Relaxed structures: Ba4SrGaAl5

One point defect at a time was put into Ba4SrGaAl5: Ga vacancy; Al-on-Ba antisite (14-fold site); Ba vacancy (16-fold site). The perfect cell has 44 atoms. Its lattice was held, and the atoms relaxed.

Ba4SrGaAl5 (P-6m2), relaxed in r2SCAN:
{"group": "P-6m2", "cell": {"a": 6.024, "c": 10.992}, "sites": [["Al", "2i", "2/3", "1/3", 0.3213], ["Al", "3k", 0.0226, 0.5113, 0.5], ["Ba", "2g", 0, 0, 0.3225], ["Ba", "2h", "1/3", "2/3", 0.1986], ["Ga", "1a", 0, 0, 0], ["Sr", "1e", "2/3", "1/3", 0]]}

Ba4SrGaAl5 (P-6m2), relaxed in PBEsol:
{"group": "P-6m2", "cell": {"a": 5.922, "c": 10.833}, "sites": [["Al", "2i", "2/3", "1/3", 0.3147], ["Al", "3k", 0.0193, 0.5096, 0.5], ["Ba", "2g", 0, 0, 0.3231], ["Ba", "2h", "1/3", "2/3", 0.1995], ["Ga", "1a", 0, 0, 0], ["Sr", "1e", "2/3", "1/3", 0]]}

A neutral Ga vacancy in Ba4SrGaAl5 (P-6m2), 44-atom cell, relaxed in r2SCAN:
{"group": "P-6m2", "cell": {"a": 12.048, "c": 10.992}, "sites": [["Al", "2g", 0, 0, 0.3239], ["Al", "3k", 0.1749, 0.5875, 0.5], ["Al", "3k", 0.1804, 0.0902, 0.5], ["Al", "6m", 0.4157, 0.0915, 0.5], ["Al", "6n", 0.5007, 0.0014, 0.3182], ["Ba", "2h", "1/3", "2/3", 0.2062], ["Ba", "2i", "2/3", "1/3", 0.315], ["Ba", "6n", 0.1672, 0.3344, 0.3244], ["Ba", "6n", 0.3196, 0.1598, 0.2017], ["Ga", "3j", 0.1641, 0.3282, 0], ["Sr", "1a", 0, 0, 0], ["Sr", "3j", 0.0216, 0.5108, 0]]}

A neutral Ga vacancy in Ba4SrGaAl5 (P-6m2), 44-atom cell, relaxed in PBEsol:
{"group": "P-6m2", "cell": {"a": 11.845, "c": 10.833}, "sites": [["Al", "2h", "1/3", "2/3", 0.3171], ["Al", "3k", 0.2443, 0.4886, 0.5], ["Al", "3k", 0.5077, 0.2538, 0.5], ["Al", "6m", 0.0084, 0.2511, 0.5], ["Al", "6n", 0.3324, 0.1662, 0.3131], ["Ba", "2g", 0, 0, 0.3154], ["Ba", "2i", "2/3", "1/3", 0.2055], ["Ba", "6n", 0.1734, 0.3467, 0.2024], ["Ba", "6n", 0.5005, 0.0009, 0.3244], ["Ga", "3j", 0.0044, 0.5022, 0], ["Sr", "1c", "1/3", "2/3", 0], ["Sr", "3j", 0.3504, 0.1752, 0]]}

A neutral Al-on-Ba antisite (14-fold site) in Ba4SrGaAl5 (P-6m2), 44-atom cell, relaxed in r2SCAN:
{"group": "P3m1", "cell": {"a": 12.048, "c": 10.992}, "sites": [["Al", "1a", 0, 0, 0.5984], ["Al", "1b", "1/3", "2/3", 0.3688], ["Al", "1b", "1/3", "2/3", 0.6399], ["Al", "3d", 0.227, 0.4539, 0.5059], ["Al", "3d", 0.3338, 0.1669, 0.3184], ["Al", "3d", 0.3428, 0.1714, 0.6845], ["Al", "3d", 0.5112, 0.2556, 0.5011], ["Al", "6e", 0.2355, 0.0001, 0.5029], ["Ba", "1a", 0, 0, 0.2875], ["Ba", "1c", "2/3", "1/3", 0.2109], ["Ba", "1c", "2/3", "1/3", 0.7941], ["Ba", "3d", 0.0034, 0.5017, 0.3352], ["Ba", "3d", 0.0098, 0.5049, 0.6918], ["Ba", "3d", 0.1354, 0.2707, 0.798], ["Ba", "3d", 0.1764, 0.3529, 0.1863], ["Ga", "1a", 0, 0, 0.9862], ["Ga", "3d", 0.006, 0.503, 0.0166], ["Sr", "1b", "1/3", "2/3", 0.9667], ["Sr", "3d", 0.3502, 0.1751, 0.0053]]}

A neutral Al-on-Ba antisite (14-fold site) in Ba4SrGaAl5 (P-6m2), 44-atom cell, relaxed in PBEsol:
{"group": "P3m1", "cell": {"a": 11.845, "c": 10.833}, "sites": [["Al", "1a", 0, 0, 0.6104], ["Al", "1b", "1/3", "2/3", 0.3288], ["Al", "1b", "1/3", "2/3", 0.6711], ["Al", "3d", 0.2376, 0.4752, 0.5029], ["Al", "3d", 0.3324, 0.1662, 0.3148], ["Al", "3d", 0.3364, 0.1682, 0.6884], ["Al", "3d", 0.5089, 0.2545, 0.5019], ["Al", "6e", 0.0043, 0.2426, 0.502], ["Ba", "1a", 0, 0, 0.2938], ["Ba", "1c", "2/3", "1/3", 0.2093], ["Ba", "1c", "2/3", "1/3", 0.7953], ["Ba", "3d", 0.0013, 0.5007, 0.3308], ["Ba", "3d", 0.0062, 0.5031, 0.6879], ["Ba", "3d", 0.1426, 0.2853, 0.7978], ["Ba", "3d", 0.1733, 0.3466, 0.1953], ["Ga", "1a", 0, 0, 0.976], ["Ga", "3d", 0.002, 0.501, 0.0154], ["Sr", "1b", "1/3", "2/3", 0.9859], ["Sr", "3d", 0.3455, 0.1727, 0.0039]]}

A neutral Ba vacancy (16-fold site) in Ba4SrGaAl5 (P-6m2), 44-atom cell, relaxed in r2SCAN:
{"group": "P3m1", "cell": {"a": 12.048, "c": 10.992}, "sites": [["Al", "1a", 0, 0, 0.323], ["Al", "1a", 0, 0, 0.6825], ["Al", "3d", 0.1765, 0.0882, 0.5031], ["Al", "3d", 0.1784, 0.5892, 0.4973], ["Al", "3d", 0.5001, 0.0002, 0.3185], ["Al", "3d", 0.5028, 0.0056, 0.6702], ["Al", "6e", 0.4092, 0.0893, 0.4964], ["Ba", "1b", "1/3", "2/3", 0.1931], ["Ba", "1c", "2/3", "1/3", 0.3174], ["Ba", "1c", "2/3", "1/3", 0.6736], ["Ba", "3d", 0.1671, 0.3342, 0.3292], ["Ba", "3d", 0.1792, 0.3583, 0.696], ["Ba", "3d", 0.3293, 0.1647, 0.1928], ["Ba", "3d", 0.3349, 0.1675, 0.7959], ["Ga", "1c", "2/3", "1/3", 0.9984], ["Ga", "3d", 0.1588, 0.3176, 0.0163], ["Sr", "1a", 0, 0, 0.9986], ["Sr", "3d", 0.0122, 0.5061, 0.9922]]}

A neutral Ba vacancy (16-fold site) in Ba4SrGaAl5 (P-6m2), 44-atom cell, relaxed in PBEsol:
{"group": "P3m1", "cell": {"a": 11.845, "c": 10.833}, "sites": [["Al", "1a", 0, 0, 0.3167], ["Al", "1a", 0, 0, 0.689], ["Al", "3d", 0.1751, 0.0876, 0.5036], ["Al", "3d", 0.176, 0.588, 0.4974], ["Al", "3d", 0.5, 0, 0.3107], ["Al", "3d", 0.5029, 0.0057, 0.6773], ["Al", "6e", 0.4107, 0.0884, 0.4962], ["Ba", "1b", "1/3", "2/3", 0.1968], ["Ba", "1c", "2/3", "1/3", 0.3183], ["Ba", "1c", "2/3", "1/3", 0.6736], ["Ba", "3d", 0.1669, 0.3338, 0.3289], ["Ba", "3d", 0.1776, 0.3552, 0.6935], ["Ba", "3d", 0.33, 0.165, 0.1943], ["Ba", "3d", 0.3356, 0.1678, 0.7955], ["Ga", "1c", "2/3", "1/3", 0.9999], ["Ga", "3d", 0.1588, 0.3177, 0.0165], ["Sr", "1a", 0, 0, 0.9993], ["Sr", "3d", 0.0127, 0.5063, 0.9919]]}
